Relaxed structures: In3Ga2B2P7

In In3Ga2B2P7, every P atom was replaced by N, As or Bi. Each began in the structure of In3Ga2B2P7, and the atoms and the lattice relaxed within its symmetry.

In3Ga2B2P7 (R3m), relaxed in r2SCAN+SOC:
{"group": "R3m", "cell": {"a": 3.817, "c": 66.772}, "sites": [["B", "3a", 0, 0, 0.2857], ["B", "3a", 0, 0, 0.8599], ["Ga", "3a", 0, 0, 0.4283], ["Ga", "3a", 0, 0, 0.7144], ["In", "3a", 0, 0, 0.1462], ["In", "3a", 0, 0, 0.572], ["In", "3a", 0, 0, 0.9977], ["P", "3a", 0, 0, 0.0354], ["P", "3a", 0, 0, 0.1842], ["P", "3a", 0, 0, 0.3147], ["P", "3a", 0, 0, 0.4631], ["P", "3a", 0, 0, 0.6099], ["P", "3a", 0, 0, 0.7495], ["P", "3a", 0, 0, 0.889]]}

In3Ga2B2N7 (R3m), unstable to distortion according to a learned potential, relaxed in PBEsol:
{"group": "R3m", "cell": {"a": 3.173, "c": 55.332}, "sites": [["B", "3a", 0, 0, 0.2864], ["B", "3a", 0, 0, 0.8614], ["Ga", "3a", 0, 0, 0.4284], ["Ga", "3a", 0, 0, 0.7146], ["In", "3a", 0, 0, 0.147], ["In", "3a", 0, 0, 0.572], ["In", "3a", 0, 0, 0.997], ["N", "3a", 0, 0, 0.0352], ["N", "3a", 0, 0, 0.1855], ["N", "3a", 0, 0, 0.3128], ["N", "3a", 0, 0, 0.4624], ["N", "3a", 0, 0, 0.6105], ["N", "3a", 0, 0, 0.749], ["N", "3a", 0, 0, 0.8878]]}

In3Ga2B2As7 (R3m), relaxed in PBEsol:
{"group": "R3m", "cell": {"a": 3.952, "c": 69.215}, "sites": [["As", "3a", 0, 0, 0.0353], ["As", "3a", 0, 0, 0.1842], ["As", "3a", 0, 0, 0.3149], ["As", "3a", 0, 0, 0.4633], ["As", "3a", 0, 0, 0.6099], ["As", "3a", 0, 0, 0.7495], ["As", "3a", 0, 0, 0.8891], ["B", "3a", 0, 0, 0.2853], ["B", "3a", 0, 0, 0.8596], ["Ga", "3a", 0, 0, 0.4284], ["Ga", "3a", 0, 0, 0.7143], ["In", "3a", 0, 0, 0.1463], ["In", "3a", 0, 0, 0.5721], ["In", "3a", 0, 0, 0.9977]]}

In3Ga2B2Bi7 (R3m), relaxed in PBEsol:
{"group": "R3m", "cell": {"a": 4.379, "c": 78.204}, "sites": [["B", "3a", 0, 0, 0.2847], ["B", "3a", 0, 0, 0.859], ["Bi", "3a", 0, 0, 0.0352], ["Bi", "3a", 0, 0, 0.1839], ["Bi", "3a", 0, 0, 0.3149], ["Bi", "3a", 0, 0, 0.4633], ["Bi", "3a", 0, 0, 0.6099], ["Bi", "3a", 0, 0, 0.7493], ["Bi", "3a", 0, 0, 0.8891], ["Ga", "3a", 0, 0, 0.4285], ["Ga", "3a", 0, 0, 0.7144], ["In", "3a", 0, 0, 0.1467], ["In", "3a", 0, 0, 0.5727], ["In", "3a", 0, 0, 0.9983]]}

In3Ga2B2Bi7 (R3m), relaxed in r2SCAN+SOC:
{"group": "R3m", "cell": {"a": 4.44, "c": 78.363}, "sites": [["B", "3a", 0, 0, 0.2848], ["B", "3a", 0, 0, 0.8589], ["Bi", "3a", 0, 0, 0.0354], ["Bi", "3a", 0, 0, 0.1838], ["Bi", "3a", 0, 0, 0.3152], ["Bi", "3a", 0, 0, 0.4635], ["Bi", "3a", 0, 0, 0.6098], ["Bi", "3a", 0, 0, 0.7495], ["Bi", "3a", 0, 0, 0.8892], ["Ga", "3a", 0, 0, 0.4285], ["Ga", "3a", 0, 0, 0.7144], ["In", "3a", 0, 0, 0.1464], ["In", "3a", 0, 0, 0.5724], ["In", "3a", 0, 0, 0.9981]]}

In3Ga2B2As7 (R3m), held on the lattice of In3Ga2B2P7, relaxed in r2SCAN:
{"group": "R3m", "cell": {"a": 3.818, "c": 66.788}, "sites": [["As", "3a", 0, 0, 0.111], ["As", "3a", 0, 0, 0.2505], ["As", "3a", 0, 0, 0.3899], ["As", "3a", 0, 0, 0.537], ["As", "3a", 0, 0, 0.6851], ["As", "3a", 0, 0, 0.8159], ["As", "3a", 0, 0, 0.9644], ["B", "3a", 0, 0, 0.1409], ["B", "3a", 0, 0, 0.715], ["Ga", "3a", 0, 0, 0.2856], ["Ga", "3a", 0, 0, 0.5718], ["In", "3a", 0, 0, 0.0018], ["In", "3a", 0, 0, 0.4276], ["In", "3a", 0, 0, 0.8535]]}

In3Ga2B2As7 (R3m), held on the lattice of In3Ga2B2P7, relaxed in PBEsol:
{"group": "R3m", "cell": {"a": 3.792, "c": 66.598}, "sites": [["As", "3a", 0, 0, 0.1111], ["As", "3a", 0, 0, 0.2506], ["As", "3a", 0, 0, 0.3898], ["As", "3a", 0, 0, 0.5369], ["As", "3a", 0, 0, 0.6854], ["As", "3a", 0, 0, 0.8156], ["As", "3a", 0, 0, 0.9646], ["B", "3a", 0, 0, 0.141], ["B", "3a", 0, 0, 0.7153], ["Ga", "3a", 0, 0, 0.2856], ["Ga", "3a", 0, 0, 0.5717], ["In", "3a", 0, 0, 0.0019], ["In", "3a", 0, 0, 0.4274], ["In", "3a", 0, 0, 0.8532]]}
